Crystal record: Y2Co6Al3B (P-6m2)

Y2Co6Al3B was derived from YIr3B2 (C2/m) by replacing 75% of the B by Al in an ordered pattern, then replacing Ir by Co.

How was it computed?
We optimised the atoms and lattice with plane-wave r2SCAN in our DFT code, keeping the symmetry. For comparison we relaxed it with the hybrid HSE06 (our DFT code) and PBEsol (our DFT code).

Computing times, on virtual CPUs of a shared AMD EPYC server
Method | k-points | One run
r2SCAN (our DFT code) | 7×7×5 | 89 s on 2 CPUs
PBEsol (our DFT code) | 7×7×5 | 86 s on 1 CPU
mTASK (VASP) | 7×7×5 | not given
r2SCAN (our DFT code, second run) | 7×7×5 | 2.2 min on 1 CPU
HSE06 (our DFT code) | 7×7×5 | 1.9 min on 16 CPUs
PBEsol+DMFT (w2dynamics) | 8×8×6 | not given
One run is the wall time to compute the 12-atom cell from scratch, at fixed geometry with those k-points, plus any analysis of its bands, orbitals and charges, which differs between methods. DMFT's k-points and times are for primitive cells, which can have fewer atoms, and one run covers its bands and all the iterations of its loop.

r2SCAN tends to overstate a metal's moments. HSE06 tends to make a metal's bands too wide and its moments too large, so a GGA is often nearer to measurement. The density of states is a broadened average over interpolated bands, and can be 20% or more from the value at the Fermi level itself. The spins were started parallel, and another order may lie lower.

Where are the atoms?
The crystal is hexagonal (P-6m2). Its primitive cell in POSCAR format:
Y2Co6Al3B
1.0
2.5954 -4.4955 0.0086
2.5954 4.4955 0.0086
-0.0235 0 7.0761
Al B Y Co
3 1 2 6
Direct
0.6667 0.3333 0
0.6667 0.3333 0.5
0.3333 0.6667 0.5
0.3333 0.6667 0
0 0 0
0 0 0.5
0.4905 0.5095 0.2291
0.4905 0.5095 0.7709
0.019 0.5095 0.2291
0.019 0.5095 0.7709
0.4905 0.981 0.2291
0.4905 0.981 0.7709

What does the calculation predict?
Method | Formation energy (eV/atom) | Spin moment per atom (μB) | Volume per atom (Å³) | Density of states within 0.4 eV of E_F (states/eV per atom)
r2SCAN | −0.278 | 0.32 | 13.76 | 0.68
HSE06 | n/a | 0.71 | n/a | 0.31
PBEsol | −0.377 | 0.09 | 13.40 | 0.98

It has no band gap in r2SCAN, and the states at the Fermi level are mainly Co d. It has none in HSE06 either. With 9×9×6 k-points in place of 7×7×5, r2SCAN gives a spin moment per atom of 0.36 μB. Dynamical mean-field theory (PBEsol+DMFT in w2dynamics; U = 7.3 eV and J = 0.88 eV on Co d) describes the paramagnet at 600 K. Such results depend on U and J. The paramagnet is a Fermi liquid. It has a mass enhancement of 1.5 and no large unscreened d moment.

What is known of its stability?
At 0 K, the machine-learned potential MACE-MPA-0 finds it unstable, with imaginary vibration in a supercell of 48 atoms (down to 33i cm⁻¹).